Computed properties of Ti2Cr2CN3 (R-3m)

The starting structure is that of TiN (Fm-3m), with 1/4 of the N replaced by C and 1/2 of the Ti replaced by Cr in one ordered arrangement.

Method
The geometry is from PBEsol (our DFT code, 420 eV cutoff) under symmetry constraints. Single-point runs followed with the hybrid HSE06 (our DFT code). Values from the machine-learned potential MACE-MPA-0 follow a separate relaxation.

Computing times, on virtual CPUs of a shared AMD EPYC server
Method | k-points | One run
PBEsol (our DFT code) | 14×14×14 | 66 s on 2 CPUs
r2SCAN (VASP) | 14×14×14 | not given
TASK (VASP) | 14×14×14 | not given
HSE06 (our DFT code) | 13×13×13 | 77 s on 16 CPUs
MACE-MPA-0 | n/a | under 1 s on 1 CPU
PBEsol+DMFT (w2dynamics) | 14×14×14 | not given
One run is the wall time to compute the 8-atom cell from scratch, at fixed geometry with those k-points, plus any analysis of its bands, orbitals and charges, which differs between methods. DMFT's k-points and times are for primitive cells, which can have fewer atoms, and one run covers its bands and all the iterations of its loop.

The formation energy's elemental references include diamond-cubic C. HSE06 tends to make a metal's bands too wide and its moments too large, so a GGA is often nearer to measurement. Bulk Ti2Cr2CN3 was computed with parallel spins. At its relaxed geometry under PBEsol, the lower of two antiparallel starts ends within 15 meV per magnetic atom, so the true order is left open.

Structure
data_Ti2Cr2CN3
_symmetry_space_group_name_H-M 'R-3m'
_symmetry_Int_Tables_number 166
_cell_length_a 2.943
_cell_length_b 2.943
_cell_length_c 28.206
_cell_angle_alpha 90
_cell_angle_beta 90
_cell_angle_gamma 120
loop_
_atom_site_label
_atom_site_fract_x
_atom_site_fract_y
_atom_site_fract_z
C1 0 0 0.5
N1 0 0 0.2477
N2 0 0 0
Ti1 0 0 0.3766
Cr1 0 0 0.1281

Properties
Method | Formation energy (eV/atom) | Spin moment per atom (μB) | Volume per atom (Å³) | Bulk modulus (GPa)
PBEsol | −1.038 | 0.38 | 8.81 | 281
HSE06 | n/a | 0.61 | n/a | n/a
MACE-MPA-0 | −1.007 | n/a | 8.89 | 251

It has no band gap in PBEsol, and the states at the Fermi level are mainly Cr d and Ti d. It has none in HSE06 either. Local-orbital LDA in the program CP2K disagrees on the spin moment per atom, giving 0.00 μB. Dynamical mean-field theory (PBEsol+DMFT in w2dynamics; U = 5.7 eV and J = 0.7 eV on Cr d; U = 4.6 eV and J = 0.57 eV on Ti d; a static U of 6 eV on N p) describes the paramagnet at 600 K. Such results depend on U and J, and some true Mott insulators stay metals. The paramagnet is a bad metal, in which d electrons of Cr scatter too strongly to form quasiparticles, so it has no mass enhancement. It has unscreened d moments of up to 1.6 μB.

Stability
At 0 K, PBEsol finds no imaginary vibration at the zone centre.